Mn3FeIr12 (Im-3m)

This crystal was derived from MnIr3 (Pm-3m) by replacing 25% of the Mn by Fe in an ordered pattern.

Method
We optimised the atoms and lattice with plane-wave PBEsol in VASP, keeping the symmetry. We then ran r2SCAN (GPAW) on the result. For comparison we relaxed it with the machine-learned potential SevenNet-0.

Computing times, on virtual CPUs of a shared Intel Xeon server
Method | k-points | One run
PBEsol (VASP) | 6×6×6 | not given
r2SCAN (GPAW) | 6×6×6 | 7 min on 8 CPUs
SevenNet-0 | n/a | under 1 s on 1 CPU
PBEsol+DMFT (w2dynamics) | 8×8×8 | not given
One run is the wall time to compute the 16-atom cell from scratch, at fixed geometry with those k-points, plus any analysis of its bands, orbitals and charges, which differs between methods. DMFT's k-points and times are for primitive cells, which can have fewer atoms, and one run covers its bands and all the iterations of its loop.

The formation energy's elemental references include antiferromagnetic fcc Mn. The orbital moments come from the runs for the magnetic anisotropy, which add spin-orbit coupling to each method's collinear density on a finer k-mesh than the one listed (in the first method, 8×8×8), with the spins along a cube axis. The element is Fe. Such a moment is a mean over its atoms, is positive along an atom's spin, and counts only what lies near the atom, in a way that differs between programs. In tests, PBEsol's were about right for Ni, but 25 to 40% below the measured ones for Fe and Co. Bulk Mn3FeIr12 was computed with parallel spins. At its relaxed geometry under PBEsol, one antiparallel start ends within 15 meV per magnetic atom, so the true order is left open.

Structure
Cubic, Im-3m (No. 229), with a = 7.548 Å
Fe 2a (0, 0, 0)
Mn 6b (0, 0, 1/2)
Ir 24h (0, 0.250, 0.250)

Properties
Formation energy (eV/atom): PBEsol gives −0.121, SevenNet-0 gives −0.120
Spin moment per atom (μB): PBEsol gives 0.51, r2SCAN gives 0.65
Volume per atom (Å³): PBEsol gives 13.44, SevenNet-0 gives 13.90
Orbital moment of the most magnetic element (μB): PBEsol gives 0.128
Bulk modulus (GPa): SevenNet-0 gives 276

It has no band gap in PBEsol, and the states at the Fermi level are mainly Ir d and Mn d. Dynamical mean-field theory (PBEsol+DMFT in w2dynamics; U = 6.6 eV and J = 0.82 eV on Fe d; U = 6 eV and J = 0.76 eV on Mn d) describes the paramagnet at 600 K. Such results depend on U and J. The paramagnet is a metal whose quasiparticles are damped, so its mass enhancement is rough. It has a mass enhancement of 2.0 and unscreened d moments of up to 1.5 μB.

Stability
At 0 K, SevenNet-0 finds no imaginary vibration at the zone centre.